ZrNiIr (Imma)

This crystal was derived from ZrCo2 (Fd-3m) by replacing Co by Ni, then replacing 50% of the Ni by Ir in an ordered pattern.

Structure relaxed by r2SCAN in the program VASP. Also run on that structure: the hybrid HSE06 (VASP). Relaxed separately: the machine-learned potential PET-OMat-S and mBEEF (VASP).

Computing times, on virtual CPUs of a shared Intel Xeon server
Method | k-points | One run
r2SCAN (VASP) | 9×9×9 | not given
r2SCAN (GPAW) | 9×9×9 | 5.6 min on 8 CPUs
r2SCAN+rVV10 (VASP) | 9×9×9 | not given
mBEEF (VASP) | 9×9×9 | not given
HSE06 (VASP) | 8×8×8 | not given
PET-OMat-S | n/a | under 1 s on 1 CPU
One run is the wall time to compute the 6-atom cell from scratch, at fixed geometry with those k-points, plus any analysis of its bands, orbitals and charges, which differs between methods. HSE06 (VASP) takes its exact exchange from every second k-point along each axis.

The properties listed below are for a state with no moment on Ni. HSE06 tends to make a metal's bands too wide and its moments too large, so a GGA is often nearer to measurement. mBEEF is a meta-GGA that was fitted to molecules, solids and adsorption together. The density of states is a broadened average over interpolated bands, and can be 20% or more from the value at the Fermi level itself.

data_ZrNiIr
_symmetry_space_group_name_H-M 'Imma'
_symmetry_Int_Tables_number 74
_cell_length_a 4.864
_cell_length_b 5.298
_cell_length_c 7.108
_cell_angle_alpha 90
_cell_angle_beta 90
_cell_angle_gamma 90
loop_
_atom_site_label
_atom_site_fract_x
_atom_site_fract_y
_atom_site_fract_z
Ni1 0.25 0.25 0.75
Ir1 0 0 0.5
Zr1 0 0.25 0.1201

Property | Method and value
Formation energy (eV/atom) | r2SCAN gives −0.683, PET-OMat-S gives −0.649, mBEEF gives −0.711
Volume per atom (Å³) | r2SCAN gives 15.26, PET-OMat-S gives 15.47, mBEEF gives 14.86
Bulk modulus (GPa) | PET-OMat-S gives 201
Density of states within 0.4 eV of E_F (states/eV per atom) | r2SCAN gives 0.94, HSE06 gives 0.67, mBEEF gives 0.91

It has no band gap in r2SCAN, and the states at the Fermi level are mainly Ni d, Ir d and Zr d. It has none in HSE06 either.

At 0 K, PET-OMat-S finds it unstable, with imaginary vibration at the zone centre (down to 31i cm⁻¹).